Relaxed structures: BaTiO3

A uniaxial stress strained BaTiO3 along [010]. Positive strain is tensile. The atoms and the rest of the lattice relaxed, so that the only stress is the imposed one.

BaTiO3 (Amm2), +1% uniaxial strain along [010], relaxed in PBEsol (VASP):
{"group": "Amm2", "cell": {"a": 3.946, "b": 5.741, "c": 5.715}, "sites": [["Ba", "2a", 0, 0, 0.0043], ["O", "2a", 0, 0, 0.4867], ["O", "4e", 0.5, 0.2433, 0.7348], ["Ti", "2b", 0.5, 0, 0.5194]]}

BaTiO3 (Amm2), +2% uniaxial strain along [010], relaxed in PBEsol (VASP):
{"group": "Amm2", "cell": {"a": 3.93, "b": 5.798, "c": 5.725}, "sites": [["Ba", "2a", 0, 0, 0.0052], ["O", "2a", 0, 0, 0.4853], ["O", "4e", 0.5, 0.2418, 0.7342], ["Ti", "2b", 0.5, 0, 0.521]]}
